Relaxed structures: KFeSSe

One point defect at a time was put into KFeSSe: S vacancy; Fe vacancy (site 1 of 2); Se vacancy. The perfect cell has 32 atoms. Its lattice was held, and the atoms relaxed.

KFeSSe (P2), spin-polarized, relaxed in r2SCAN:
{"group": "P2", "cell": {"a": 5.538, "b": 11.581, "c": 7.168, "beta": 111.81}, "sites": [["Fe", "1a", 0, 0.6495, 0], ["Fe", "1b", 0, 0.1432, 0.5], ["Fe", "1c", 0.5, 0.6432, 0], ["Fe", "1d", 0.5, 0.1496, 0.5], ["K", "1a", 0, 0.281, 0], ["K", "1b", 0, 0.5, 0.5], ["K", "1c", 0.5, 0.0001, 0], ["K", "1d", 0.5, 0.781, 0.5], ["S", "2e", 0.1651, 0.7511, 0.8118], ["S", "2e", 0.3349, 0.2512, 0.6883], ["Se", "2e", 0.1565, 0.0295, 0.2961], ["Se", "2e", 0.3435, 0.5296, 0.2038]]}

KFeSSe (P2), spin-polarized, relaxed in HSE06:
{"group": "P2", "cell": {"a": 5.674, "b": 11.643, "c": 7.288, "beta": 111.17}, "sites": [["Fe", "1a", 0, 0.6419, 0], ["Fe", "1b", 0, 0.1503, 0.5], ["Fe", "1c", 0.5, 0.6504, 0], ["Fe", "1d", 0.5, 0.1419, 0.5], ["K", "1a", 0, 0.9991, 0], ["K", "1b", 0, 0.7821, 0.5], ["K", "1c", 0.5, 0.2821, 0], ["K", "1d", 0.5, 0.4993, 0.5], ["S", "2e", 0.1714, 0.2496, 0.3148], ["S", "2e", 0.3288, 0.7498, 0.1856], ["Se", "2e", 0.1625, 0.5311, 0.7976], ["Se", "2e", 0.3375, 0.0313, 0.7022]]}

A neutral S vacancy in KFeSSe (P2), 32-atom cell, spin-polarized, relaxed in r2SCAN:
31
Lattice="-7.2496 0 0.0314 2.9 0 10.1553 -2.1748 11.5808 5.0934" pbc="T T T"
Se -2.766 0.518 1.777
Fe -4.615 1.841 2.537
K -0.973 3.292 2.64
Se -6.318 0.355 3.293
Se -2.862 6.119 3.292
S -4.053 3.017 4.34
S -7.793 8.704 4.433
Fe -5.702 1.738 5.111
Fe -2.211 7.429 5.134
K -5.804 5.793 5.17
K -2.155 11.458 5.152
S -0.228 2.944 5.759
S -3.937 8.623 5.887
Se -5.033 0.477 7.021
Se -1.47 6.154 6.972
Fe 0.154 1.469 7.333
K -3.107 3.258 7.531
K -6.805 9.084 7.641
Fe -3.309 7.458 7.682
Se -1.544 0.215 8.242
Se -5.047 6.018 8.454
S -2.731 8.694 9.439
Fe -1.032 1.414 10.136
K -4.372 11.565 10.083
K -0.82 5.927 10.226
Fe -4.383 7.43 10.237
S -2.411 2.963 10.857
S -6.074 8.681 10.965
Se -3.639 6.189 12.095
K -1.771 9.097 12.717
Fe -5.456 7.542 12.782

A neutral S vacancy in KFeSSe (P2), 32-atom cell, spin-polarized, relaxed in PBEsol (doubtful: it relaxed to a cell whose proportions differ from the given one's by over 8%):
31
Lattice="-7.0353 0 -0.0555 2.9345 0 9.801 -2.0504 11.324 4.8728" pbc="T T T"
Se -2.727 0.427 1.645
Fe -4.486 1.769 2.421
K -0.946 3.198 2.525
Se -2.756 5.969 3.126
Se -6.173 0.352 3.157
S -3.868 2.964 4.121
S -7.448 8.509 4.11
Fe -5.487 1.735 4.876
K -5.552 5.687 4.87
Fe -2.061 7.296 4.876
K -2.018 11.188 4.958
S -0.166 2.9 5.65
S -3.724 8.482 5.608
Se -1.33 5.975 6.617
Se -4.826 0.427 6.695
Fe 0.26 1.484 7.168
K -3.003 3.19 7.27
Fe -3.096 7.294 7.314
K -6.547 8.856 7.278
Se -1.418 0.218 7.952
Se -4.82 5.91 8.046
S -2.48 8.519 8.995
Fe -0.847 1.452 9.736
K -4.131 11.312 9.661
K -0.619 5.757 9.774
Fe -4.105 7.3 9.76
S -2.229 2.898 10.453
S -5.741 8.526 10.486
Se -3.368 5.997 11.513
Fe -5.123 7.34 12.195
K -1.579 8.866 12.197

A neutral S vacancy in KFeSSe (P2), 32-atom cell, spin-polarized, relaxed in HSE06:
31
Lattice="-7.4452 0 0.0767 2.9155 0 10.3285 -2.2648 11.6428 5.2026" pbc="T T T"
Se -2.799 0.596 1.84
Fe -4.708 1.879 2.588
K -0.962 3.322 2.685
Se -6.409 0.351 3.341
Se -2.937 6.15 3.39
S -4.211 3.04 4.442
S -8.108 8.76 4.611
Fe -5.868 1.737 5.212
K -6.019 5.804 5.334
Fe -2.326 7.447 5.28
K -2.243 11.536 5.252
S -0.243 2.935 5.771
S -4.092 8.622 6.037
Se -5.198 0.52 7.174
Se -1.572 6.218 7.179
Fe 0.101 1.443 7.4
K -3.191 3.27 7.639
K -6.99 9.138 7.796
Fe -3.464 7.493 7.883
Se -1.63 0.201 8.354
Se -5.209 6.033 8.66
S -2.947 8.74 9.677
Fe -1.124 1.377 10.309
K -4.581 11.618 10.282
K -0.974 5.992 10.485
Fe -4.6 7.447 10.486
S -2.504 2.979 11.057
S -6.332 8.679 11.212
Se -3.84 6.263 12.405
K -1.891 9.164 12.969
Fe -5.705 7.597 13.089

A neutral Fe vacancy (site 1 of 2) in KFeSSe (P2), 32-atom cell, spin-polarized, relaxed in r2SCAN:
31
Lattice="-7.2496 0 0.0314 2.9 0 10.1553 -2.1748 11.5808 5.0934" pbc="T T T"
Se -3.457 0.465 1.34
K -1.265 3.212 2.432
Fe -4.932 1.739 2.482
Se 0.614 0.293 3.268
Se -2.904 6.193 3.295
S -4.114 2.761 4.271
S -7.76 8.791 4.312
Fe -5.8 1.55 5.109
K -5.8 5.649 5.109
Fe -2.175 7.545 5.093
S -0.236 2.761 5.915
S -3.84 8.791 5.906
Se -4.964 0.293 6.919
Se -1.445 6.193 6.892
K -6.913 9.041 7.629
Fe 0.583 1.739 7.705
Fe -3.232 7.548 7.661
K -3.084 3.212 7.755
Se -4.996 6.119 8.344
Se -0.893 0.465 8.847
S 1.221 2.975 9.279
S -2.644 8.676 9.485
K -4.35 0.124 10.187
K -0.725 5.675 10.171
Fe -4.35 7.428 10.187
K -4.35 11.529 10.187
S -6.055 8.676 10.889
S -2.671 2.975 11.063
Se -3.703 6.119 12.03
Fe -5.467 7.548 12.712
K -1.786 9.041 12.745

A neutral Fe vacancy (site 1 of 2) in KFeSSe (P2), 32-atom cell, spin-polarized, relaxed in PBEsol (doubtful: it relaxed to a cell whose proportions differ from the given one's by over 8%):
31
Lattice="-7.0353 0 -0.0555 2.9345 0 9.801 -2.0504 11.324 4.8728" pbc="T T T"
Se -3.303 0.47 1.229
K -1.206 3.154 2.33
Fe -4.755 1.694 2.379
Se 0.641 0.258 3.184
Se -2.791 6.019 3.159
S -7.458 8.591 4.038
S -3.933 2.742 4.06
Fe -5.568 1.548 4.845
K -5.568 5.541 4.845
Fe -2.05 7.382 4.873
S -0.168 2.742 5.685
S -3.678 8.591 5.652
Se -4.742 0.258 6.561
Se -1.309 6.019 6.586
K -6.605 8.819 7.248
Fe -3.055 7.35 7.324
Fe 0.654 1.694 7.367
K -2.895 3.154 7.415
Se -4.779 5.951 7.999
Se -0.798 0.47 8.517
S 1.296 2.945 8.902
S -2.438 8.502 9.051
K -4.101 0.125 9.746
Fe -4.101 7.293 9.746
K -4.101 11.248 9.746
K -0.583 5.56 9.773
S -5.764 8.502 10.44
S -2.463 2.945 10.645
Se -3.423 5.951 11.492
Fe -5.146 7.35 12.167
K -1.596 8.819 12.243

A neutral Se vacancy in KFeSSe (P2), 32-atom cell, spin-polarized, relaxed in r2SCAN:
31
Lattice="-7.2496 0 0.0314 2.9 0 10.1553 -2.1748 11.5808 5.0934" pbc="T T T"
Se -2.865 0.215 1.815
K -1.077 3.236 2.466
Fe -4.588 1.643 2.581
Se 0.812 0.299 3.247
Se -2.882 6.124 3.294
S -3.984 2.78 4.433
S -7.732 8.662 4.429
Fe -5.949 1.925 4.863
K -2.097 0.026 5.03
K -5.805 5.783 5.114
Fe -2.187 7.427 5.134
K -9.327 11.554 5.148
S -0.319 3.05 5.737
S -3.868 8.694 5.849
Se -1.526 6.139 6.987
Fe 0.087 1.999 7.595
K -3.296 3.324 7.682
Fe -3.306 7.543 7.668
K -6.924 9.035 7.705
Se -1.416 0.322 8.252
Se -5.114 6.186 8.387
S 1.144 2.735 9.377
S -2.707 8.718 9.461
Fe -0.617 1.552 10.15
K -0.711 5.725 10.203
Fe -4.411 7.507 10.215
S -2.237 2.871 10.946
S -6.066 8.784 11.022
Se -3.704 6.141 12.007
Fe -5.465 7.531 12.774
K -1.894 8.965 12.756

A neutral Se vacancy in KFeSSe (P2), 32-atom cell, spin-polarized, relaxed in PBEsol (doubtful: it relaxed to a cell whose proportions differ from the given one's by over 8%):
31
Lattice="-7.0353 0 -0.0555 2.9345 0 9.801 -2.0504 11.324 4.8728" pbc="T T T"
Se -2.733 0.219 1.741
K -1.001 3.152 2.394
Fe -4.454 1.587 2.465
Se -2.75 5.96 3.133
Se 0.796 0.267 3.264
S -7.428 8.513 4.086
S -3.88 2.79 4.214
Fe -5.715 1.858 4.719
K -5.567 5.666 4.814
K -9.011 11.301 4.84
K -2.099 0.011 4.899
Fe -2.047 7.309 4.868
S -0.265 2.979 5.591
S -3.693 8.532 5.567
Se -1.348 6.001 6.629
Fe 0.221 1.893 7.332
Fe -3.1 7.359 7.29
K -6.6 8.817 7.286
K -3.087 3.242 7.371
Se -1.24 0.279 7.987
Se -4.85 6.01 7.984
S 1.155 2.776 9.028
S -2.501 8.557 8.991
Fe -4.139 7.349 9.726
Fe -0.505 1.558 9.81
K -0.56 5.583 9.776
S -5.771 8.572 10.497
S -2.13 2.788 10.56
Se -3.405 5.983 11.44
Fe -5.131 7.341 12.177
K -1.614 8.777 12.161

A neutral Se vacancy in KFeSSe (P2), 32-atom cell, spin-polarized, relaxed in HSE06:
31
Lattice="-7.4452 0 0.0767 2.9155 0 10.3285 -2.2648 11.6428 5.2026" pbc="T T T"
Se -2.985 0.15 1.825
K -1.242 3.269 2.509
Fe -4.668 1.656 2.595
Se -6.636 0.392 3.185
Se -3.041 6.207 3.39
S -4.044 2.681 4.525
S -8.022 8.668 4.617
Fe -6.123 1.959 4.882
K -2.06 0.049 5.06
K -6.029 5.822 5.296
Fe -2.313 7.441 5.291
S -0.305 3.095 5.772
S -3.994 8.725 6.027
Se -1.675 6.167 7.189
Fe 0.067 2.015 7.666
K -3.405 3.334 7.868
Fe -3.471 7.584 7.886
K -7.229 9.119 7.954
Se -1.532 0.376 8.37
Se -5.322 6.25 8.608
S 1.272 2.539 9.488
S -2.867 8.727 9.734
Fe -0.592 1.516 10.29
K -0.847 5.928 10.445
Fe -4.619 7.535 10.484
S -2.095 2.978 11.123
S -6.276 8.837 11.294
Se -3.978 6.162 12.319
Fe -5.751 7.576 13.085
K -2.212 9.016 13.182
K -6.636 11.565 15.57
